Relaxed structures: GaAl3PAs3

In GaAl3PAs3, one Ga atom in 4 was replaced by Si, Zn or In. All runs used one cell of 32 atoms, in which the atoms and the lattice relaxed.

Si substituting for Ga in GaAl3PAs3 (R3m), 1 in 4, spin-polarized, relaxed in PBE (VASP):
{"group": "R3m", "cell": {"a": 8.046, "c": 39.042}, "sites": [["Al", "3a", 0, 0, 0.5016], ["Al", "3a", 0, 0, 0.751], ["Al", "3a", 0, 0, 0.9993], ["Al", "9b", 0.1667, 0.3335, 0.0837], ["Al", "9b", 0.1676, 0.3353, 0.3321], ["Al", "9b", 0.1685, 0.3369, 0.8356], ["As", "3a", 0, 0, 0.0626], ["As", "3a", 0, 0, 0.3097], ["As", "3a", 0, 0, 0.8153], ["As", "9b", 0.0003, 0.5001, 0.0623], ["As", "9b", 0.1667, 0.3335, 0.147], ["As", "9b", 0.1669, 0.3339, 0.6447], ["Ga", "9b", 0.0037, 0.5018, 0.2479], ["P", "3a", 0, 0, 0.5623], ["P", "9b", 0.1721, 0.3443, 0.8969], ["Si", "3a", 0, 0, 0.2476]]}

Zn substituting for Ga in GaAl3PAs3 (R3m), 1 in 4, relaxed in PBE (VASP):
{"group": "R3m", "cell": {"a": 8.014, "c": 39.45}, "sites": [["Al", "3a", 0, 0, 0.0024], ["Al", "3a", 0, 0, 0.2507], ["Al", "3a", 0, 0, 0.4993], ["Al", "9b", 0.0018, 0.5009, 0.0027], ["Al", "9b", 0.0037, 0.5019, 0.4995], ["Al", "9b", 0.1667, 0.3334, 0.5844], ["As", "3a", 0, 0, 0.3131], ["As", "3a", 0, 0, 0.5624], ["As", "3a", 0, 0, 0.8103], ["As", "9b", 0.0005, 0.5002, 0.3138], ["As", "9b", 0.0007, 0.5004, 0.8111], ["As", "9b", 0.1667, 0.3334, 0.8957], ["Ga", "9b", 0.1688, 0.3377, 0.0809], ["P", "3a", 0, 0, 0.0626], ["P", "9b", 0.1672, 0.3345, 0.3958], ["Zn", "3a", 0, 0, 0.7475]]}

In substituting for Ga in GaAl3PAs3 (R3m), 1 in 4, relaxed in PBE (VASP):
{"group": "R3m", "cell": {"a": 8.073, "c": 39.475}, "sites": [["Al", "3a", 0, 0, 0.0006], ["Al", "3a", 0, 0, 0.2495], ["Al", "3a", 0, 0, 0.4983], ["Al", "9b", 0.0026, 0.5013, 0.9999], ["Al", "9b", 0.1668, 0.3335, 0.5827], ["Al", "9b", 0.1679, 0.3358, 0.8323], ["As", "3a", 0, 0, 0.1873], ["As", "3a", 0, 0, 0.685], ["As", "3a", 0, 0, 0.9375], ["As", "9b", 0.0008, 0.5004, 0.9371], ["As", "9b", 0.1667, 0.3334, 0.5196], ["As", "9b", 0.1667, 0.3334, 0.0219], ["Ga", "9b", 0.0007, 0.5003, 0.7519], ["In", "3a", 0, 0, 0.7516], ["P", "3a", 0, 0, 0.4377], ["P", "9b", 0.1737, 0.3473, 0.7721]]}
